Rb2GdAgI6 (Fm-3m)

The starting structure is that of Rb2ErAgCl6 (Fm-3m), with Er replaced by Gd, and Cl replaced by I.

VASP relaxed the atoms and the lattice in PBE+U, with PBE PAW potentials (Rb_sv, Ag, I, Gd), a 520 eV cutoff, Gaussian smearing of 0.05 eV, U = 6 eV on Gd f and 3×3×3 k-points along the computed cell's own vectors. The spins are collinear and spin–orbit coupling is left out, so no moment has an orbital part. An atom's moment is the part within a sphere round it, so the atoms' moments needn't add up to the cell's. In a test, a search of spin orders like the one below ended with antiparallel spins for three in four known antiferromagnets, and with parallel ones for seven in eight ferromagnets.

Computing times, on virtual CPUs of a shared Intel Xeon server
Method | k-points | Work | Runs | Total CPU time
PBE+U (VASP) | 3×3×3 | 1 cell of 10 atoms, relaxed | 4 | 2.6 h
A total includes any relaxation, mostly from another method's geometry, and further runs for band edges, spin states, other properties or references, whose cells and meshes can differ.

A machine-learned potential finds that the relaxed structure, once disturbed, distorts and gains about 22 meV per atom or more. The PBE+U formation energy is against the pure elements, each relaxed by the same method. It includes the fitted corrections of Wang et al. (2021) that the Materials Project uses: −0.379 eV for each I. In a test on known compounds, such values lay typically 0.05 eV per atom from measured enthalpies, and over 0.18 in one case of ten. It doesn't show whether the crystal is stable against other compounds.

The crystal is cubic, Fm-3m (No. 225), with a = 12.181 Å. These and the sites are of the conventional cell, and the computed one has 10 atoms.

Element | Site | Position | Spin moment in PBE+U (μB)
Rb | 8c | 1/4, 1/4, 1/4 | 0.00
Ag | 4b | 0, 0, 1/2 | −0.01
I | 24e | 0, 0, 0.2507 | −0.01
Gd | 4a | 0, 0, 0 | 6.87

Net spin moment of the 10-atom cell: PBE+U gives 7.00 μB
Formation energy: PBE+U gives −1.410 eV/atom
Volume: PBE+U gives 45.19 Å³ per atom

In PBE+U the state given has parallel spins, and a gap at the computed k-points. Its spins started with sizes of 7 μB on Gd. The crystal was first relaxed from a start with parallel spins, and one other pattern of signs was then tried at that geometry. The first state is the one given. The other had antiparallel spins that cancel, and lay within 1 meV per atom of Gd of it, above or below. So small a difference leaves the true order open. The relaxation kept the symmetry of the atoms and their starting spins. Any distortions of under 0.02 Å were then averaged out.